Relaxed structures: TiAgAl2

In TiAgAl2, every Ag atom was replaced by Cu or Rh. Each began in the structure of TiAgAl2, and the atoms and the lattice relaxed within its symmetry.

TiAgAl2 (P4/mmm), relaxed in PW91 (SIESTA):
{"group": "P4/mmm", "cell": {"a": 4.126, "c": 3.854}, "sites": [["Ag", "1c", 0.5, 0.5, 0], ["Al", "2e", 0, 0.5, 0.5], ["Ti", "1a", 0, 0, 0]]}

TiCuAl2 (P4/mmm), relaxed in PW91 (SIESTA):
{"group": "P4/mmm", "cell": {"a": 3.957, "c": 3.78}, "sites": [["Al", "2e", 0, 0.5, 0.5], ["Cu", "1c", 0.5, 0.5, 0], ["Ti", "1a", 0, 0, 0]]}

TiRhAl2 (P4/mmm), relaxed in PBE (VASP):
{"group": "P4/mmm", "cell": {"a": 3.919, "c": 3.902}, "sites": [["Al", "2e", 0, 0.5, 0.5], ["Rh", "1c", 0.5, 0.5, 0], ["Ti", "1a", 0, 0, 0]]}

TiRhAl2 (P4/mmm), relaxed in PW91 (SIESTA):
{"group": "P4/mmm", "cell": {"a": 3.922, "c": 3.927}, "sites": [["Al", "2e", 0, 0.5, 0.5], ["Rh", "1c", 0.5, 0.5, 0], ["Ti", "1a", 0, 0, 0]]}

TiRhAl2 (P4/mmm), held on the lattice of TiAgAl2, relaxed in PBEsol (our DFT code):
{"group": "P4/mmm", "cell": {"a": 4.067, "c": 3.8}, "sites": [["Al", "2e", 0, 0.5, 0.5], ["Rh", "1c", 0.5, 0.5, 0], ["Ti", "1a", 0, 0, 0]]}

TiRhAl2 (P4/mmm), held on the lattice of TiAgAl2, relaxed in r2SCAN (our DFT code):
{"group": "P4/mmm", "cell": {"a": 4.084, "c": 3.826}, "sites": [["Al", "2e", 0, 0.5, 0.5], ["Rh", "1c", 0.5, 0.5, 0], ["Ti", "1a", 0, 0, 0]]}

TiRhAl2 (P4/mmm), held on the lattice of TiAgAl2, relaxed in PW91 (SIESTA):
{"group": "P4/mmm", "cell": {"a": 4.126, "c": 3.854}, "sites": [["Al", "2e", 0, 0.5, 0.5], ["Rh", "1c", 0.5, 0.5, 0], ["Ti", "1a", 0, 0, 0]]}
